Relaxed structures: NaLiB2O4

The Li and Na atoms of NaLiB2O4 were arranged in different patterns on the sites that they share. All patterns used one cell of 24 atoms with 6 of these sites, and the atoms and the lattice relaxed.

NaLiB2O4 (I-4), I-4 order with 100% unlike pairs, relaxed in PBE (VASP):
{"group": "I-4", "cell": {"a": 4.479, "c": 6.483}, "sites": [["B", "2a", 0, 0, 0], ["B", "2d", 0, 0.5, 0.75], ["Li", "2c", 0, 0.5, 0.25], ["Na", "2b", 0, 0, 0.5], ["O", "8g", 0.1303, 0.7571, 0.8699]]}

NaLiB2O4 (I-4), I-4 order with 33% unlike pairs, relaxed in PBE (VASP):
{"group": "I-4", "cell": {"a": 4.476, "c": 19.455}, "sites": [["B", "2a", 0, 0, 0], ["B", "2c", 0, 0.5, 0.25], ["B", "4e", 0, 0, 0.3362], ["B", "4f", 0, 0.5, 0.5806], ["Li", "2b", 0, 0, 0.5], ["Li", "4f", 0, 0.5, 0.0774], ["Na", "2d", 0, 0.5, 0.75], ["Na", "4e", 0, 0, 0.1646], ["O", "8g", 0.1171, 0.7517, 0.293], ["O", "8g", 0.1302, 0.7541, 0.6204], ["O", "8g", 0.1424, 0.7512, 0.9599]]}
